Computed properties of Zr3PtNiAgAl3 (P-62c)

Zr3PtNiAgAl3 was modelled from Zr3PtNiCuAl3 (P-6) by replacing Cu by Ag, then rearranging the Ag and Pt atoms into a pattern of space group P-62c.

Method
The geometry is from r2SCAN (our DFT code, 500 eV cutoff) under symmetry constraints. Single-point runs followed with the hybrid HSE06 (our DFT code). Values from PBEsol (our DFT code) and the machine-learned potential MACE-MPA-0 follow a separate relaxation.

Computing times, on virtual CPUs of a shared AMD EPYC server
Method | k-points | One run
r2SCAN (our DFT code) | 5×5×4 | 1.9 min on 1 CPU
r2SCAN (GPAW) | 5×5×4 | not given
PBEsol (our DFT code) | 5×5×4 | 70 s on 1 CPU
r2SCAN (our DFT code, second run) | 5×5×4 | 74 s on 1 CPU
r2SCAN-L (VASP) | 5×5×4 | not given
HSE06 (our DFT code) | 5×5×4 | 91 s on 8 CPUs
HISS (our DFT code) | 5×5×4 | 96 s on 8 CPUs
MACE-MPA-0 | n/a | under 1 s on 1 CPU
PBEsol+DMFT (w2dynamics) | 6×6×4 | not given
One run is the wall time to compute the 18-atom cell from scratch, at fixed geometry with those k-points, plus any analysis of its bands, orbitals and charges, which differs between methods. DMFT's k-points and times are for primitive cells, which can have fewer atoms, and one run covers its bands and all the iterations of its loop.

The properties listed below are for a state with no moment on Ni. HSE06 tends to make a metal's bands too wide and its moments too large, so a GGA is often nearer to measurement. The density of states is a broadened average over interpolated bands, and can be 20% or more from the value at the Fermi level itself.

Structure
The crystal is hexagonal, P-62c (No. 190), with a = 6.769 Å, c = 7.891 Å. Its sites are Al 6h (0.2332, 0.2404, 1/4); Ni 2a (0, 0, 0); Ag 2d (2/3, 1/3, 1/4); Pt 2c (1/3, 2/3, 1/4); Zr 6g (0, 0.4009, 0).

Properties
Method | Formation energy (eV/atom) | Volume per atom (Å³) | Bulk modulus (GPa) | Density of states within 0.4 eV of E_F (states/eV per atom)
r2SCAN | −0.706 | 17.39 | n/a | 0.52
HSE06 | n/a | n/a | n/a | 0.41
PBEsol | −0.672 | 17.08 | n/a | 0.57
MACE-MPA-0 | −0.653 | 17.60 | 133 | n/a

It has no band gap in r2SCAN. It has none in HSE06 or HISS either. The force field EAM has no result, as it relaxes the crystal to another structure. Dynamical mean-field theory (PBEsol+DMFT in w2dynamics; U = 8.5 eV and J = 0.93 eV on Ni d) describes the paramagnet at 600 K. Such results depend on U and J. The paramagnet is a Fermi liquid. It has a mass enhancement of 1.0 and no large unscreened d moment.

Stability
At 0 K, MACE-MPA-0 finds no imaginary vibration in a supercell of 72 atoms. In r2SCAN another ordering, of space group P-62m, lies 8 meV/atom lower.